Crystal record: AuCoF6 (P-1)

The starting structure is a calculated one from the Alexandria database (agm002271380).

How was it computed?
r2SCAN+rVV10: meta-GGA DFT (our DFT code), gave the structure
HSE06: hybrid DFT (our DFT code), at the r2SCAN+rVV10 geometry
rVV10: plane-wave DFT (our DFT code), relaxed for itself

Computing times, on virtual CPUs of a shared AMD EPYC server
Method | k-points | One run
r2SCAN+rVV10 (our DFT code) | 6×6×5 | 87 s on 2 CPUs
r2SCAN+rVV10 (VASP) | 6×6×5 | not given
rVV10 (our DFT code) | 6×6×5 | 76 s on 1 CPU
rMS-RPBEl (VASP) | 6×6×5 | not given
r2SCAN (our DFT code) | 6×6×5 | 55 s on 1 CPU
HSE06 (our DFT code) | 3×3×3 | 67 s on 1 CPU
HSE12 (VASP) | 3×3×3 | not given
PBEsol+DMFT (w2dynamics) | 8×8×8 | not given
One run is the wall time to compute the 8-atom cell from scratch, at fixed geometry with those k-points, plus any analysis of its bands, orbitals and charges, which differs between methods. DMFT's k-points and times are for primitive cells, which can have fewer atoms, and one run covers its bands and all the iterations of its loop.

Bulk AuCoF6 was computed with parallel spins. At its relaxed geometry under rVV10, the lower of two antiparallel starts ends within 15 meV per magnetic atom, so the true order is left open.

Where are the atoms?
Triclinic, P-1 (No. 2), with a = 4.854 Å, b = 4.951 Å, c = 5.340 Å, α = 65.8°, β = 89.0°, γ = 64.9°
F 2i (0.737, 0.183, 0.247), 2i (0.395, 0.851, 0.248), 2i (0.018, 0.608, 0.204)
Co 1a (0, 0, 0)
Au 1f (1/2, 0, 1/2)

Co has 6 F at 1.76 to 2.03 Å; Au has 4 F at 1.94 to 1.95 Å.

What is known of its stability?
At 0 K, rVV10 finds no imaginary vibration at the zone centre.

What does the calculation predict?
Property | r2SCAN+rVV10 | HSE06 | rVV10
Band gap (eV) | 1.20 | 3.11 | 0.42
Formation energy (eV/atom) | −1.664 | n/a | −1.490
Spin moment per atom (μB) | 0.50 | 0.50 | 0.50
Volume per atom (Å³) | 13.01 | n/a | 13.67
Bulk modulus (GPa) | n/a | n/a | 30
Harmonic-mean electron mass (m_e) | 3.000 | n/a | n/a

In r2SCAN+rVV10 the valence edge is mainly F p and Co d; the conduction edge is mainly Co d, F p and Au d. Dynamical mean-field theory (PBEsol+DMFT in w2dynamics; U = 8.1 eV and J = 0.88 eV on Co d; a static U of 12 eV on F p) describes the paramagnet at 600 K. Such results depend on U and J, and a gap is typically 0.6 eV off. The paramagnet is an insulator, whose states are 31% Co d just below the gap and 2% just above. It has a gap of about 1.4 eV and unscreened d moments of up to 3.8 μB.